Relaxed structures: MgPbSeTe

One point defect at a time was put into MgPbSeTe: Se vacancy; Te vacancy; Li interstitial. The perfect cell has 28 atoms. Its lattice was held, and the atoms relaxed.

A neutral Se vacancy in MgPbSeTe (R3m), 28-atom cell, relaxed in r2SCAN (VASP) (doubtful: the result may have an error that comes from the set-up or the analysis):
{"group": "R3", "cell": {"a": 11.226, "c": 21.323}, "sites": [["Mg", "3a", 0, 0, 0.6324], ["Mg", "9b", 0.0375, 0.8029, 0.2977], ["Mg", "9b", 0.1166, 0.3955, 0.6427], ["Pb", "3a", 0, 0, 0.1404], ["Pb", "9b", 0.0506, 0.842, 0.8221], ["Pb", "9b", 0.1516, 0.4265, 0.1428], ["Se", "9b", 0.0541, 0.8173, 0.5726], ["Se", "9b", 0.1354, 0.4351, 0.9043], ["Te", "3a", 0, 0, 0.3814], ["Te", "9b", 0.0528, 0.8216, 0.0402], ["Te", "9b", 0.1563, 0.4283, 0.391]]}

A neutral Te vacancy in MgPbSeTe (R3m), 28-atom cell, relaxed in r2SCAN (VASP):
{"group": "R3", "cell": {"a": 11.226, "c": 21.323}, "sites": [["Mg", "3a", 0, 0, 0.3516], ["Mg", "9b", 0.0521, 0.7979, 0.0087], ["Mg", "9b", 0.1394, 0.4298, 0.3502], ["Pb", "3a", 0, 0, 0.8625], ["Pb", "9b", 0.0574, 0.8163, 0.5278], ["Pb", "9b", 0.1748, 0.4642, 0.8552], ["Se", "3a", 0, 0, 0.6214], ["Se", "9b", 0.0565, 0.8188, 0.2859], ["Se", "9b", 0.1537, 0.4371, 0.627], ["Te", "9b", 0.0475, 0.8058, 0.7663], ["Te", "9b", 0.1453, 0.4218, 0.1009]]}

A neutral Te vacancy in MgPbSeTe (R3m), 28-atom cell, relaxed in PBE (Quantum ESPRESSO):
{"group": "R3", "cell": {"a": 11.303, "c": 21.363}, "sites": [["Mg", "3a", 0, 0, 0.352], ["Mg", "9b", 0.0521, 0.7983, 0.0088], ["Mg", "9b", 0.1392, 0.4293, 0.3509], ["Pb", "3a", 0, 0, 0.8622], ["Pb", "9b", 0.0572, 0.8163, 0.5285], ["Pb", "9b", 0.1749, 0.4641, 0.8551], ["Se", "3a", 0, 0, 0.6213], ["Se", "9b", 0.0567, 0.8189, 0.2855], ["Se", "9b", 0.1537, 0.4366, 0.6264], ["Te", "9b", 0.0474, 0.8055, 0.7661], ["Te", "9b", 0.1452, 0.4219, 0.1006]]}

A neutral Li interstitial in MgPbSeTe (R3m), 28-atom cell, relaxed in r2SCAN (VASP):
{"group": "R3", "cell": {"a": 11.226, "c": 21.323}, "sites": [["Li", "3a", 0, 0, 0.4438], ["Mg", "3a", 0, 0, 0.0558], ["Mg", "9b", 0.048, 0.8074, 0.7243], ["Mg", "9b", 0.132, 0.4099, 0.0541], ["Pb", "3a", 0, 0, 0.5807], ["Pb", "9b", 0.0501, 0.811, 0.2359], ["Pb", "9b", 0.1422, 0.4308, 0.5673], ["Se", "3a", 0, 0, 0.3303], ["Se", "9b", 0.0447, 0.8095, 0.9938], ["Se", "9b", 0.1442, 0.4314, 0.3293], ["Te", "3a", 0, 0, 0.8071], ["Te", "9b", 0.0486, 0.8045, 0.4737], ["Te", "9b", 0.1457, 0.43, 0.807]]}

A neutral Li interstitial in MgPbSeTe (R3m), 28-atom cell, relaxed in PBE (Quantum ESPRESSO):
{"group": "R3", "cell": {"a": 11.303, "c": 21.363}, "sites": [["Li", "3a", 0, 0, 0.4422], ["Mg", "3a", 0, 0, 0.0565], ["Mg", "9b", 0.0482, 0.8082, 0.7246], ["Mg", "9b", 0.1318, 0.4096, 0.0548], ["Pb", "3a", 0, 0, 0.5797], ["Pb", "9b", 0.0505, 0.8107, 0.2366], ["Pb", "9b", 0.1417, 0.431, 0.5677], ["Se", "3a", 0, 0, 0.3286], ["Se", "9b", 0.0446, 0.8094, 0.9936], ["Se", "9b", 0.1438, 0.431, 0.3288], ["Te", "3a", 0, 0, 0.8066], ["Te", "9b", 0.0489, 0.8051, 0.4734], ["Te", "9b", 0.1465, 0.4303, 0.8071]]}
